Relaxed structures: La2YLuO6

Films of La2YLuO6 with (11-20) faces were cut to different thicknesses. Each has the bulk's composition, and bare surfaces. The in-plane lattice was held at the bulk's, and all atoms relaxed.

The (11-20) surface of La2YLuO6 (P3m1), 3.8 Å film, relaxed in PBE (VASP):
20
Lattice="11.9401 0 0 0 6.5711 0 0 0 14.8969" pbc="T T F"
O 1.999 0.991 6.32
O 8.329 1.199 6.441
O 9.937 5.567 6.44
La 4.323 1.066 6.541
O 3.557 5.349 6.547
La 7.571 5.445 6.615
Y 10.513 1.148 6.758
O 0.09 3.39 6.848
Lu 1.435 5.398 6.917
O 5.976 3.304 7.085
O 5.976 0.018 7.812
O 0.09 0.104 8.049
Lu 1.435 2.112 7.98
Y 10.513 4.433 8.138
O 3.557 2.063 8.35
La 7.571 2.159 8.282
La 4.323 4.352 8.356
O 9.937 2.281 8.457
O 8.329 4.484 8.456
O 1.999 4.276 8.577

The (11-20) surface of La2YLuO6 (P3m1), 5.7 Å film, relaxed in PBE (VASP):
30
Lattice="11.9401 0 0 0 6.5711 0 0 0 16.7938" pbc="T T F"
La 8.295 5.393 6.191
O 10.476 5.621 6.214
O 8.389 0.948 6.292
O 3.546 5.373 6.252
Lu 1.501 5.379 6.512
O 1.74 0.864 6.566
La 4.153 1.098 6.55
Y 10.616 1.321 6.707
O 5.774 2.931 6.9
O 11.922 3.183 6.882
O 5.389 0.185 8.397
O 11.591 0.387 8.397
La 7.278 1.998 8.397
Lu 1.285 2.13 8.397
O 3.389 2.236 8.397
O 9.681 2.423 8.397
La 4.497 4.376 8.397
Y 10.803 4.432 8.397
O 1.792 4.657 8.397
O 8.479 4.947 8.397
O 5.774 2.931 9.893
O 11.922 3.183 9.912
Y 10.616 1.321 10.087
O 1.74 0.864 10.228
La 4.153 1.098 10.243
Lu 1.501 5.379 10.282
O 8.389 0.948 10.502
O 3.546 5.373 10.542
La 8.295 5.393 10.602
O 10.476 5.621 10.58

The (11-20) surface of La2YLuO6 (P3m1), 7.6 Å film, relaxed in PBE (VASP):
40
Lattice="11.9401 0 0 0 6.5711 0 0 0 18.6907" pbc="T T F"
O 8.53 1.138 6.179
La 3.995 1.036 6.319
O 3.36 5.436 6.332
La 7.736 5.422 6.415
O 1.62 0.978 6.601
O 10.117 5.532 6.559
Y 10.675 1.063 6.705
O 6.125 3.525 6.67
O 0.145 3.44 7.03
Lu 1.259 5.371 6.967
O 5.898 0.043 7.528
La 7.497 2.091 7.977
La 4.519 4.503 8.091
O 3.788 2.208 8.188
O 9.905 2.087 8.362
Lu 1.509 2.343 8.37
Y 10.479 4.305 8.415
O 8.143 4.418 8.41
O 2.155 4.432 8.59
O 0.006 6.339 8.563
O 2.155 1.146 10.1
O 0.006 3.053 10.128
Y 10.479 1.019 10.276
O 8.143 1.132 10.28
O 9.905 5.373 10.329
Lu 1.509 5.629 10.321
O 3.788 5.493 10.503
La 4.519 1.218 10.6
La 7.497 5.377 10.714
O 5.898 3.328 11.163
O 0.145 0.155 11.661
Lu 1.259 2.086 11.724
O 6.125 0.239 12.02
Y 10.675 4.349 11.985
O 10.117 2.247 12.131
O 1.62 4.263 12.089
La 7.736 2.136 12.276
O 3.36 2.15 12.359
La 3.995 4.321 12.371
O 8.53 4.423 12.511
